CaCoGa4 (Cmcm)

The starting structure is a calculated one from the Alexandria database (agm002203420).

How was it computed?
r2SCAN: meta-GGA DFT (our DFT code), gave the structure
PBEsol: plane-wave DFT (our DFT code), relaxed for itself
SevenNet-0: machine-learned potential, relaxed for itself
HSE12s: hybrid DFT (our DFT code), relaxed for itself

Computing times, on virtual CPUs of a shared AMD EPYC server
Method | k-points | One run
r2SCAN (our DFT code) | 8×5×8 | 2 min on 1 CPU
r2SCAN (VASP) | 8×5×8 | not given
PBEsol (our DFT code) | 8×5×8 | 42 s on 2 CPUs
TASK (VASP) | 8×5×8 | not given
r2SCAN (our DFT code, second run) | 8×5×8 | 72 s on 1 CPU
HSE12s (our DFT code) | 8×5×8 | 1.7 min on 12 CPUs
HSE06 (our DFT code) | 8×5×8 | 73 s on 12 CPUs
SevenNet-0 | n/a | under 1 s on 1 CPU
One run is the wall time to compute the 12-atom cell from scratch, at fixed geometry with those k-points, plus any analysis of its bands, orbitals and charges, which differs between methods.

The properties listed below are for a state with no moment on Co. HSE12s tends to make a metal's bands too wide and its moments too large, so a GGA is often nearer to measurement. HSE12s is a refit of the screened hybrid HSE06, with more exact exchange of half the range. The density of states is a broadened average over interpolated bands, and can be 20% or more from the value at the Fermi level itself.

Where are the atoms?
The crystal is orthorhombic (Cmcm). Its primitive cell in extended XYZ format, in Å:
12
Lattice="-4.0513 0 0 0 0 -6.5086 2.0256 -7.7839 0" pbc="T T T"
Ca -2.026 -1.876 -1.627
Ca 0 -5.908 -4.881
Co 0 -4.302 -1.627
Co -2.026 -3.482 -4.881
Ga 0 0 -3.254
Ga 0 0 0
Ga 0 -6.624 -1.627
Ga -2.026 -1.16 -4.881
Ga -2.026 -4.839 -2.919
Ga 0 -2.945 -3.589
Ga 0 -2.945 -6.173
Ga -2.026 -4.839 -0.335

What does the calculation predict?
Property | Method and value
Formation energy (eV/atom) | r2SCAN gives −0.336, PBEsol gives −0.402, SevenNet-0 gives −0.396
Bulk modulus (GPa) | PBEsol gives 78, SevenNet-0 gives 61
Density of states within 0.4 eV of E_F (states/eV per atom) | r2SCAN gives 0.49, PBEsol gives 0.51, HSE12s gives 0.38
Shear modulus (GPa) | PBEsol gives 44, SevenNet-0 gives 18

What is known of its stability?
At 0 K, PBEsol finds no imaginary vibration at the zone centre, though SevenNet-0 finds it unstable, with imaginary vibration in a supercell of 48 atoms (down to 27i cm⁻¹).